Relaxed structures: Sr2ZrTiO6

In Sr2ZrTiO6, every Zr atom was replaced by Sn, Hf or Pb. Each began in the structure of Sr2ZrTiO6, and the atoms and the lattice relaxed within its symmetry.

Sr2PbTiO6 (P4/mmm), unstable to distortion according to a learned potential, relaxed in PBEsol (VASP):
{"group": "P4/mmm", "cell": {"a": 5.725, "c": 4.09}, "sites": [["O", "1a", 0, 0, 0], ["O", "1c", 0.5, 0.5, 0], ["O", "4k", 0.2378, 0.2378, 0.5], ["Pb", "1d", 0.5, 0.5, 0.5], ["Sr", "2f", 0, 0.5, 0], ["Ti", "1b", 0, 0, 0.5]]}
